Relaxed structures: CdZnIn4O8

One point defect at a time was put into CdZnIn4O8: O vacancy (next to 3 In and 1 Zn); Zn-on-In antisite. The perfect cell has 28 atoms. Its lattice was held, and the atoms relaxed.

A neutral O vacancy (next to 3 In and 1 Zn) in CdZnIn4O8 (F-43m), 28-atom cell, relaxed in PBE (VASP):
27
Lattice="0 4.6003 -4.6003 0 4.6003 4.6003 9.2006 0 0" pbc="T T T"
Cd 4.587 4.556 -4.556
O 8.14 3.539 -3.539
O 1.07 5.659 -3.492
In 1.148 3.418 -3.418
O 3.332 3.284 -3.284
Zn 6.939 2.341 -2.341
Zn 1.994 6.619 -2.019
O 7.96 5.905 -1.304
O 3.345 1.246 -1.246
O 1.302 3.331 -1.228
O 5.771 3.563 -1.179
In 5.759 5.791 -1.191
In 1.176 1.142 -1.142
O 8.156 1.105 -1.105
In 3.515 3.451 -1.1
O 3.498 5.732 -1.131
O 1.07 8.092 -1.058
Cd 9.171 4.603 -0.003
O 5.771 5.78 1.037
In 8.027 1.167 1.114
In 5.724 3.517 1.083
In 3.515 5.701 1.15
O 5.848 1.319 1.228
O 7.903 3.349 1.252
O 1.302 5.829 1.269
O 5.848 3.373 3.281
In 8.027 3.486 3.434

A neutral Zn-on-In antisite in CdZnIn4O8 (F-43m), 28-atom cell, spin-polarized, relaxed in PBE (VASP):
28
Lattice="0 4.6003 -4.6003 0 4.6003 4.6003 9.2006 0 0" pbc="T T T"
In 1.149 3.453 -3.453
O 8.114 3.501 -3.501
O 1.08 5.689 -3.505
In 8.025 5.726 -3.421
O 3.33 3.345 -3.345
O 5.844 5.865 -3.279
Zn 6.88 2.304 -2.304
O 3.349 1.285 -1.285
O 1.28 3.34 -1.265
O 5.844 7.879 -1.265
In 3.485 3.487 -1.169
Zn 5.749 5.761 -1.16
O 7.849 5.842 -1.241
In 1.151 1.147 -1.147
O 8.097 1.071 -1.071
O 5.708 3.545 -1.093
O 3.574 5.712 -1.111
In 8.025 8.022 -1.126
O 1.08 8.105 -1.089
Cd 4.619 0.003 -0.003
Cd 9.171 4.595 0.006
O 3.516 3.529 1.071
In 5.75 3.459 1.141
O 5.708 5.693 1.055
In 3.485 5.769 1.114
O 7.931 3.311 1.289
O 1.28 5.865 1.26
Zn 2.337 2.306 2.294
